Relaxed structures: TiCoSi

One point defect at a time was put into TiCoSi: Si vacancy (next to 6 Co and 3 Ti); Co-on-Ti antisite; Co vacancy. The perfect cell has 27 atoms. Its lattice was held, and the atoms relaxed.

TiCoSi (P31m), relaxed in PBEsol (VASP):
{"group": "P31m", "cell": {"a": 5.955, "c": 3.682}, "sites": [["Co", "3c", 0, 0.7578, 0.0002], ["Si", "1a", 0, 0, 0.5003], ["Si", "2b", "1/3", "2/3", 0.9998], ["Ti", "3c", 0, 0.4352, 0.4998]]}

A neutral Si vacancy (next to 6 Co and 3 Ti) in TiCoSi (P31m), 27-atom cell, relaxed in PBEsol (VASP):
{"group": "R3m", "cell": {"a": 10.314, "c": 11.046}, "sites": [["Co", "9b", 0.0787, 0.1573, 0.9958], ["Co", "9b", 0.0794, 0.1589, 0.3373], ["Co", "9b", 0.0821, 0.1641, 0.67], ["Si", "3a", 0, 0, 0.5064], ["Si", "3a", 0, 0, 0.8308], ["Si", "18c", 0.0024, 0.3281, 0.999], ["Ti", "9b", 0.1882, 0.3764, 0.4931], ["Ti", "9b", 0.1894, 0.3787, 0.1733], ["Ti", "9b", 0.2167, 0.4333, 0.8311]]}

A neutral Co-on-Ti antisite in TiCoSi (P31m), 27-atom cell, relaxed in PBEsol (VASP):
27
Lattice="5.9546 0 3.682 -2.9773 5.1568 3.682 -2.9773 -5.1568 3.682" pbc="T T T"
Ti -1.325 -2.294 1.756
Si -0.046 -0.079 1.822
Ti 2.528 -0.005 1.814
Ti -1.268 2.186 1.814
Co -2.263 -3.92 3.749
Si -0.071 -3.368 3.718
Si -2.881 -1.746 3.718
Si 2.938 -1.702 3.661
Co 0.709 -1.263 3.674
Co -1.448 -0.017 3.674
Co 4.482 0.024 3.655
Co 0.698 1.209 3.666
Si -2.943 1.693 3.661
Co -2.22 3.894 3.655
Co -1.249 -2.164 5.527
Si -0.069 -0.119 5.533
Ti 2.55 0.006 5.512
Ti -1.27 2.211 5.512
Ti 1.645 -2.842 5.551
Ti -3.284 0.004 5.551
Ti 1.718 2.976 5.593
Si -0.093 -3.377 7.336
Si -2.879 -1.769 7.336
Co 0.731 1.266 7.333
Co 0.768 -1.243 7.411
Co -1.46 0.044 7.411
Si 0.047 0.081 9.228

A neutral Co vacancy in TiCoSi (P31m), 27-atom cell, relaxed in PBEsol (VASP):
26
Lattice="5.9546 0 3.682 -2.9773 5.1568 3.682 -2.9773 -5.1568 3.682" pbc="T T T"
Si -0.024 0 1.833
Ti -1.298 -2.255 1.87
Ti 2.606 0 1.853
Ti -1.298 2.255 1.87
Co 4.506 0 3.611
Co -2.234 -3.903 3.67
Si 2.949 -1.748 3.7
Co 0.714 -1.24 3.685
Co 0.714 1.24 3.685
Si 2.949 1.748 3.7
Co -2.234 3.903 3.67
Co -1.432 0 3.753
Ti -1.281 -2.294 5.426
Ti -1.281 2.294 5.426
Ti -3.41 0 5.544
Ti 2.585 0 5.504
Ti 1.671 -2.88 5.593
Si -0.042 0 5.598
Ti 1.671 2.88 5.593
Si -2.884 -1.68 7.341
Si -2.884 1.68 7.341
Si 2.966 -1.69 7.373
Co 0.732 -1.254 7.365
Co 0.732 1.254 7.365
Si 2.966 1.69 7.373
Si -0.06 0 9.127
